Relaxed structures: LaAl2Ge2

In LaAl2Ge2, one Ge atom in 12 was replaced by Si, In or Sb. All runs used one cell of 30 atoms, in which the atoms and the lattice relaxed.

Si substituting for Ge in LaAl2Ge2 (P-3m1), 1 in 12, relaxed in PBE (Quantum ESPRESSO):
{"group": "P31m", "cell": {"a": 7.492, "c": 14.037}, "sites": [["Al", "1a", 0, 0, 0.1835], ["Al", "1a", 0, 0, 0.6801], ["Al", "2b", "1/3", "2/3", 0.1809], ["Al", "2b", "1/3", "2/3", 0.6805], ["Al", "3c", 0, 0.6665, 0.819], ["Al", "3c", 0, 0.6714, 0.3204], ["Ge", "1a", 0, 0, 0.8645], ["Ge", "2b", "1/3", "2/3", 0.3641], ["Ge", "2b", "1/3", "2/3", 0.8649], ["Ge", "3c", 0, 0.666, 0.6348], ["Ge", "3c", 0, 0.6674, 0.1358], ["La", "3c", 0, 0.3313, 0.4987], ["La", "3c", 0, 0.3335, 0.0002], ["Si", "1a", 0, 0, 0.3644]]}

In substituting for Ge in LaAl2Ge2 (P-3m1), 1 in 12, relaxed in PBE (Quantum ESPRESSO):
{"group": "P31m", "cell": {"a": 7.54, "c": 14.127}, "sites": [["Al", "1a", 0, 0, 0.1727], ["Al", "1a", 0, 0, 0.6805], ["Al", "2b", "1/3", "2/3", 0.1806], ["Al", "2b", "1/3", "2/3", 0.6822], ["Al", "3c", 0, 0.6547, 0.3182], ["Al", "3c", 0, 0.6663, 0.82], ["Ge", "1a", 0, 0, 0.8636], ["Ge", "2b", "1/3", "2/3", 0.3666], ["Ge", "2b", "1/3", "2/3", 0.8646], ["Ge", "3c", 0, 0.664, 0.1324], ["Ge", "3c", 0, 0.6676, 0.6376], ["In", "1a", 0, 0, 0.3667], ["La", "3c", 0, 0.3318, 0.9979], ["La", "3c", 0, 0.3389, 0.5034]]}

Sb substituting for Ge in LaAl2Ge2 (P-3m1), 1 in 12, relaxed in PBE (Quantum ESPRESSO):
{"group": "P31m", "cell": {"a": 7.601, "c": 13.96}, "sites": [["Al", "1a", 0, 0, 0.3184], ["Al", "1a", 0, 0, 0.8354], ["Al", "2b", "1/3", "2/3", 0.3192], ["Al", "2b", "1/3", "2/3", 0.8206], ["Al", "3c", 0, 0.3329, 0.1781], ["Al", "3c", 0, 0.3583, 0.6832], ["Ge", "1a", 0, 0, 0.1337], ["Ge", "2b", "1/3", "2/3", 0.1349], ["Ge", "2b", "1/3", "2/3", 0.6325], ["Ge", "3c", 0, 0.3312, 0.3624], ["Ge", "3c", 0, 0.3369, 0.8654], ["La", "3c", 0, 0.6604, 0.4959], ["La", "3c", 0, 0.6669, 0.0004], ["Sb", "1a", 0, 0, 0.6413]]}
